Co4NiPd3 (R-3m)

Co4NiPd3 was built from Co4NiCu3 (R-3m; itself made from Co by substitution) by replacing Cu by Pd.

Method
VASP relaxed the cell in r2SCAN, with PBE PAW potentials (Co, Ni, Pd), a 500 eV cutoff, Gaussian smearing of 0.1 eV. That geometry also served for AM05 (VASP). A copy was also relaxed with PBEsol (Quantum ESPRESSO) and the machine-learned potential PET-OMat-S.

Computing times, on virtual CPUs of a shared Intel Xeon server
Method | k-points | One run
r2SCAN (VASP) | 9×9×9 | not given
r2SCAN (GPAW) | 9×9×9 | 27 min on 8 CPUs
PBEsol (Quantum ESPRESSO) | 9×9×9 | not given
AM05 (VASP) | 9×9×9 | not given
TM (VASP) | 9×9×9 | not given
PET-OMat-S | n/a | under 1 s on 1 CPU
PBEsol+DMFT (w2dynamics) | 10×10×10 | not given
One run is the wall time to compute the 8-atom cell from scratch, at fixed geometry with those k-points, plus any analysis of its bands, orbitals and charges, which differs between methods. DMFT's k-points and times are for primitive cells, which can have fewer atoms, and one run covers its bands and all the iterations of its loop.

The density of states is a broadened average over interpolated bands, and can be 20% or more from the value at the Fermi level itself. The spins were started parallel, and another order may lie lower.

Structure
data_Co4NiPd3
_symmetry_space_group_name_H-M 'R-3m'
_symmetry_Int_Tables_number 166
_cell_length_a 5.234
_cell_length_b 5.234
_cell_length_c 12.68
_cell_angle_alpha 90
_cell_angle_beta 90
_cell_angle_gamma 120
loop_
_atom_site_label
_atom_site_fract_x
_atom_site_fract_y
_atom_site_fract_z
Co1 0 0 0.5
Co2 0 0.5 0
Ni1 0 0 0
Pd1 0 0.5 0.5

Stability
At 0 K, PET-OMat-S finds no imaginary vibration in a supercell of 64 atoms. In r2SCAN it is unstable against its elements.

Properties
Formation energy (eV/atom): r2SCAN gives 0.088, PBEsol gives 0.103, PET-OMat-S gives 0.090
Spin moment per atom (μB): r2SCAN gives 1.16, PBEsol gives 1.11, AM05 gives 1.10
Volume per atom (Å³): r2SCAN gives 12.53, PBEsol gives 12.21, PET-OMat-S gives 12.74
Bulk modulus (GPa): PET-OMat-S gives 173
Density of states at E_F (states/eV per atom): r2SCAN gives 0.98, PBEsol gives 1.08, AM05 gives 1.15

It has no band gap in r2SCAN, and the states at the Fermi level are mainly Co d and Pd d. Dynamical mean-field theory (PBEsol+DMFT in w2dynamics; U = 7.3 eV and J = 0.88 eV on Co d; U = 8.5 eV and J = 0.93 eV on Ni d; U = 5.1 eV and J = 0.7 eV on Pd d) describes the paramagnet at 600 K. Such results depend on U and J. The paramagnet is a metal whose quasiparticles are damped, so its mass enhancement is rough. It has a mass enhancement of 4.9 and unscreened d moments of up to 1.6 μB.